Crystal record: Al3Ga3PAs5 (R3)

This crystal was built from In3Ga3PAs5 (R3; itself made from InAs by substitution) by replacing In by Al.

Method
VASP relaxed the cell in HSE06, with PBE PAW potentials (Al, P, Ga_d, As), a 450 eV cutoff, Gaussian smearing of 0.02 eV, 25% exact exchange screened at 0.2 1/Å, and energies, forces and stresses corrected to twice the k-points along each axis by r2SCAN's change. A copy was also relaxed with r2SCAN (VASP), the machine-learned potential PET-OMat-S and PBEsol (VASP).

Computing times, on virtual CPUs of a shared Intel Xeon server
Method | k-points | One run
HSE06 (VASP) | 2×2×2 | 3.9 min on 4 CPUs
PBEsol (VASP) | 5×5×5 | 3.4 min on 1 CPU
r2SCAN (VASP) | 5×5×5 | 3.7 min on 2 CPUs
r2SCANh (VASP) | 3×3×3 | 3.5 min on 12 CPUs
PET-OMat-S | n/a | under 1 s on 1 CPU
One run is the wall time to compute the 12-atom cell from scratch, at fixed geometry with those k-points, plus any analysis of its bands, orbitals and charges, which differs between methods. Semilocal runs correct the energies, forces and stresses of HSE06 (VASP) for a coarse k-mesh, and a single run's time leaves them out.

The formation energy's elemental references include orthorhombic P. Optical values are for the mean permittivity over polarisations, from direct transitions, broadened by 0.1 eV or more, and lack excitons, local fields and phonons. They have a k-mesh of their own (8×8×8), which can leave them a few per cent off. For HSE06 they come from its own bands, often on a coarser mesh. The onset of absorption is not the band gap. In tests on known crystals, it was typically 23% too low in PBEsol and 8% too low in r2SCAN, but 9% too high with the hybrid HSE06. In tests on transparent crystals, the index at 589 nm was typically 11% too high in PBEsol and 6% too high in r2SCAN, and 3 or 4% off with the hybrid HSE06. The HSE06 k-mesh is coarse, which can put its gap about 0.1 eV off.

Structure
The crystal is trigonal, R3 (No. 146, hexagonal axes), with a = 6.889 Å, c = 19.645 Å. Its sites are P 3a (0, 0, 0.0418); Ga 9b (0.0017, 0.3262, 0.0004); As 9b (0.3332, 0.0020, 0.2082), 3a (0, 0, 0.7074), 3a (0, 0, 0.3761); Al 3a (0, 0, 0.1640), 3a (0, 0, 0.8324), 3a (0, 0, 0.5014). Ga has 3 As at 2.46 to 2.47 and 1 P at 2.38 Å.

Stability
At 0 K, PET-OMat-S finds no imaginary vibration at the zone centre.

Properties
Property | HSE06 | r2SCAN | PET-OMat-S | PBEsol
Band gap (eV) | 1.74 | 1.33 | n/a | 0.83
Formation energy (eV/atom) | −0.552 | −0.543 | −0.415 | −0.378
Volume per atom (Å³) | 22.43 | 22.39 | 23.17 | 22.36
Onset of strong absorption (10 per μm), in eV | 3.13 | 2.76 | n/a | 2.29
Reflectance at 589 nm (%) | 27.1 | 30.7 | n/a | 36.6
Refractive index at 589 nm | 3.17 | 3.48 | n/a | 4.05

In HSE06 the gap is direct; the valence edge is mainly As p; the conduction edge is mainly Ga s and As s.